Relaxed structures: PbSO3

Biaxial strain was applied to PbSO3 in the (010) plane. Positive strain is tensile. The atoms and the rest of the lattice relaxed, so that the only stress is the imposed one.

PbSO3 (P21/m), +0.75% biaxial strain in the (010) plane, relaxed in PBEsol (VASP):
{"group": "P2_1/m", "cell": {"a": 4.508, "b": 5.29, "c": 6.364, "beta": 105.92}, "sites": [["O", "2e", 0.267, 0.75, 0.8688], ["O", "4f", 0.1966, 0.0213, 0.3254], ["Pb", "2e", 0.3538, 0.25, 0.7215], ["S", "2e", 0.0863, 0.25, 0.1722]]}

PbSO3 (P21/m), +1.5% biaxial strain in the (010) plane, relaxed in PBEsol (VASP):
{"group": "P2_1/m", "cell": {"a": 4.542, "b": 5.263, "c": 6.411, "beta": 105.92}, "sites": [["O", "2e", 0.2642, 0.75, 0.8673], ["O", "4f", 0.1964, 0.0204, 0.3266], ["Pb", "2e", 0.3556, 0.25, 0.7203], ["S", "2e", 0.0867, 0.25, 0.1741]]}

PbSO3 (P21/m), +2.25% biaxial strain in the (010) plane, relaxed in PBEsol (VASP):
{"group": "P2_1/m", "cell": {"a": 4.575, "b": 5.238, "c": 6.458, "beta": 105.92}, "sites": [["O", "2e", 0.2612, 0.75, 0.8652], ["O", "4f", 0.1965, 0.0195, 0.328], ["Pb", "2e", 0.3573, 0.25, 0.7186], ["S", "2e", 0.0871, 0.25, 0.1761]]}

PbSO3 (P21/m), +2.25% biaxial strain in the (010) plane, other dimensions held, relaxed in PBEsol (VASP):
{"group": "P2_1/m", "cell": {"a": 4.575, "b": 5.319, "c": 6.458, "beta": 105.92}, "sites": [["O", "2e", 0.2591, 0.75, 0.8661], ["O", "4f", 0.1984, 0.0226, 0.3278], ["Pb", "2e", 0.3618, 0.25, 0.7182], ["S", "2e", 0.0888, 0.25, 0.1757]]}
